Relaxed structures: LiPF6

In LiPF6, every P atom was replaced by As, Sb or Bi. Each began in the structure of LiPF6, and the atoms and the lattice relaxed within its symmetry.

LiPF6 (R-3), relaxed in PBEsol (VASP):
{"group": "R-3", "cell": {"a": 4.915, "c": 12.668}, "sites": [["F", "18f", 0.041, 0.4261, 0.7407], ["Li", "3b", 0, 0, 0.5], ["P", "3a", 0, 0, 0]]}

LiPF6 (R-3), relaxed in LDA (GPAW):
{"group": "R-3", "cell": {"a": 4.676, "c": 12.503}, "sites": [["F", "18f", 0.0243, 0.7302, 0.0748], ["Li", "3b", 0, 0, 0.5], ["P", "3a", 0, 0, 0]]}

LiPF6 (R-3), relaxed in r2SCAN (VASP):
{"group": "R-3", "cell": {"a": 4.799, "c": 12.612}, "sites": [["F", "18f", 0.0396, 0.747, 0.074], ["Li", "3b", 0, 0, 0.5], ["P", "3a", 0, 0, 0]]}

LiPF6 (R-3), relaxed in optB88-vdW (SIESTA):
{"group": "R-3", "cell": {"a": 4.675, "c": 12.742}, "sites": [["F", "18f", 0.0111, 0.293, 0.0748], ["Li", "3b", 0, 0, 0.5], ["P", "3a", 0, 0, 0]]}

LiAsF6 (R-3), relaxed in PBEsol (VASP):
{"group": "R-3", "cell": {"a": 5.021, "c": 13.143}, "sites": [["As", "3a", 0, 0, 0], ["F", "18f", 0.0277, 0.4053, 0.7439], ["Li", "3b", 0, 0, 0.5]]}

LiAsF6 (R-3), relaxed in optB88-vdW (SIESTA):
{"group": "R-3", "cell": {"a": 4.781, "c": 13.237}, "sites": [["As", "3a", 0, 0, 0], ["F", "18f", 0.0038, 0.6968, 0.0784], ["Li", "3b", 0, 0, 0.5]]}

LiSbF6 (R-3), relaxed in PBEsol (VASP):
{"group": "R-3", "cell": {"a": 5.177, "c": 13.654}, "sites": [["F", "18f", 0.0112, 0.3935, 0.7473], ["Li", "3b", 0, 0, 0.5], ["Sb", "3a", 0, 0, 0]]}

LiSbF6 (R-3), relaxed in optB88-vdW (SIESTA):
{"group": "R-3", "cell": {"a": 4.907, "c": 13.744}, "sites": [["F", "18f", 0.0062, 0.6795, 0.0821], ["Li", "3b", 0, 0, 0.5], ["Sb", "3a", 0, 0, 0]]}

LiBiF6 (R-3), relaxed in LDA (GPAW):
{"group": "R-3", "cell": {"a": 4.907, "c": 13.81}, "sites": [["Bi", "3a", 0, 0, 0], ["F", "18f", 0.0032, 0.3458, 0.2498], ["Li", "3b", 0, 0, 0.5]]}

LiBiF6 (R-3), relaxed in r2SCAN (VASP):
{"group": "R-3", "cell": {"a": 5.07, "c": 14.051}, "sites": [["Bi", "3a", 0, 0, 0], ["F", "18f", 0.003, 0.3565, 0.2499], ["Li", "3b", 0, 0, 0.5]]}

LiBiF6 (R-3), relaxed in optB88-vdW (SIESTA):
{"group": "R-3", "cell": {"a": 4.984, "c": 14.023}, "sites": [["Bi", "3a", 0, 0, 0], ["F", "18f", 0.0021, 0.6617, 0.085], ["Li", "3b", 0, 0, 0.5]]}

LiAsF6 (R-3), held on the lattice of LiPF6, relaxed in optB88-vdW (SIESTA):
{"group": "R-3", "cell": {"a": 4.671, "c": 12.74}, "sites": [["As", "3a", 0, 0, 0], ["F", "18f", 0.0032, 0.3135, 0.9197], ["Li", "3b", 0, 0, 0.5]]}
